Relaxed structures: RbAgS

In RbAgS, every S atom was replaced by Se or Te. Each began in the structure of RbAgS, and the atoms and the lattice relaxed within its symmetry.

RbAgS (P63/mmc), relaxed in GAM (VASP):
{"group": "P6_3/mmc", "cell": {"a": 4.523, "c": 9.905}, "sites": [["Ag", "2c", "1/3", "2/3", 0.25], ["Rb", "2a", 0, 0, 0], ["S", "2d", "1/3", "2/3", 0.75]]}

RbAgS (P63/mmc), relaxed in SCAN (VASP):
{"group": "P6_3/mmc", "cell": {"a": 4.366, "c": 9.726}, "sites": [["Ag", "2c", "1/3", "2/3", 0.25], ["Rb", "2a", 0, 0, 0], ["S", "2d", "1/3", "2/3", 0.75]]}

RbAgSe (P63/mmc), relaxed in GAM (VASP):
{"group": "P6_3/mmc", "cell": {"a": 4.733, "c": 10.158}, "sites": [["Ag", "2c", "1/3", "2/3", 0.25], ["Rb", "2a", 0, 0, 0], ["Se", "2d", "1/3", "2/3", 0.75]]}

RbAgSe (P63/mmc), relaxed in SCAN (VASP):
{"group": "P6_3/mmc", "cell": {"a": 4.54, "c": 9.905}, "sites": [["Ag", "2c", "1/3", "2/3", 0.25], ["Rb", "2a", 0, 0, 0], ["Se", "2d", "1/3", "2/3", 0.75]]}

RbAgTe (P63/mmc), relaxed in GAM (VASP):
{"group": "P6_3/mmc", "cell": {"a": 4.988, "c": 10.604}, "sites": [["Ag", "2c", "1/3", "2/3", 0.25], ["Rb", "2a", 0, 0, 0], ["Te", "2d", "1/3", "2/3", 0.75]]}

RbAgTe (P63/mmc), relaxed in SCAN (VASP):
{"group": "P6_3/mmc", "cell": {"a": 4.771, "c": 10.337}, "sites": [["Ag", "2c", "1/3", "2/3", 0.25], ["Rb", "2a", 0, 0, 0], ["Te", "2d", "1/3", "2/3", 0.75]]}

RbAgSe (P63/mmc), held on the lattice of RbAgS, relaxed in HSE06 (VASP):
{"group": "P6_3/mmc", "cell": {"a": 4.4, "c": 9.858}, "sites": [["Ag", "2c", "1/3", "2/3", 0.25], ["Rb", "2a", 0, 0, 0], ["Se", "2d", "1/3", "2/3", 0.75]]}

RbAgSe (P63/mmc), held on the lattice of RbAgS, relaxed in PBEsol (Quantum ESPRESSO):
{"group": "P6_3/mmc", "cell": {"a": 4.316, "c": 9.706}, "sites": [["Ag", "2c", "1/3", "2/3", 0.25], ["Rb", "2a", 0, 0, 0], ["Se", "2d", "1/3", "2/3", 0.75]]}

RbAgSe (P63/mmc), held on the lattice of RbAgS, relaxed in r2SCAN (VASP):
{"group": "P6_3/mmc", "cell": {"a": 4.385, "c": 9.728}, "sites": [["Ag", "2c", "1/3", "2/3", 0.25], ["Rb", "2a", 0, 0, 0], ["Se", "2d", "1/3", "2/3", 0.75]]}

RbAgSe (P63/mmc), held on the lattice of RbAgS, relaxed in GAM (VASP):
{"group": "P6_3/mmc", "cell": {"a": 4.522, "c": 9.906}, "sites": [["Ag", "2c", "1/3", "2/3", 0.25], ["Rb", "2a", 0, 0, 0], ["Se", "2d", "1/3", "2/3", 0.75]]}

RbAgSe (P63/mmc), held on the lattice of RbAgS, relaxed in SCAN (VASP):
{"group": "P6_3/mmc", "cell": {"a": 4.366, "c": 9.726}, "sites": [["Ag", "2c", "1/3", "2/3", 0.25], ["Rb", "2a", 0, 0, 0], ["Se", "2d", "1/3", "2/3", 0.75]]}
